Relaxed structures: PbSi3O8

In PbSi3O8, every Si atom was replaced by C or Ge. Each began in the structure of PbSi3O8, and the atoms and the lattice relaxed within its symmetry.

PbSi3O8 (Immm), unstable to distortion according to a learned potential, relaxed in PBEsol (GPAW):
{"group": "Immm", "cell": {"a": 5.77, "b": 6.114, "c": 6.395}, "sites": [["O", "4i", 0, 0, 0.1823], ["O", "4j", 0, 0.5, 0.325], ["O", "8n", 0.2148, 0.2049, 0.5], ["Pb", "2d", 0, 0.5, 0], ["Si", "2c", 0, 0, 0.5], ["Si", "4e", 0.2445, 0.5, 0.5]]}

PbGe3O8 (Immm), held on the lattice of PbSi3O8, relaxed in PBEsol (GPAW):
{"group": "Immm", "cell": {"a": 5.77, "b": 6.114, "c": 6.395}, "sites": [["Ge", "2c", 0, 0, 0.5], ["Ge", "4e", 0.2488, 0.5, 0.5], ["O", "4i", 0, 0, 0.1908], ["O", "4j", 0, 0.5, 0.3167], ["O", "8n", 0.2251, 0.2049, 0.5], ["Pb", "2d", 0, 0.5, 0]]}
